Relaxed structures: CoAu3Ni3

In CoAu3Ni3, every Au atom was replaced by Cu, Ru or Pt. Each began in the structure of CoAu3Ni3, and the atoms and the lattice relaxed within its symmetry.

CoCu3Ni3 (Imm2), spin-polarized, relaxed in PBEsol:
{"group": "Imm2", "cell": {"a": 2.465, "b": 3.52, "c": 17.355}, "sites": [["Co", "2a", 0, 0, 0.7189], ["Cu", "2a", 0, 0, 0.1435], ["Cu", "2a", 0, 0, 0.4276], ["Cu", "2a", 0, 0, 0.5707], ["Ni", "2a", 0, 0, 0.2844], ["Ni", "2a", 0, 0, 0.856], ["Ni", "2a", 0, 0, 0.9988]]}

CoPt3Ni3 (Imm2), held on the lattice of CoAu3Ni3, spin-polarized, relaxed in PBEsol:
{"group": "Imm2", "cell": {"a": 2.726, "b": 3.381, "c": 20.277}, "sites": [["Co", "2a", 0, 0, 0.7278], ["Ni", "2a", 0, 0, 0.2874], ["Ni", "2a", 0, 0, 0.849], ["Ni", "2a", 0, 0, 0.9931], ["Pt", "2a", 0, 0, 0.1567], ["Pt", "2a", 0, 0, 0.4205], ["Pt", "2a", 0, 0, 0.5656]]}
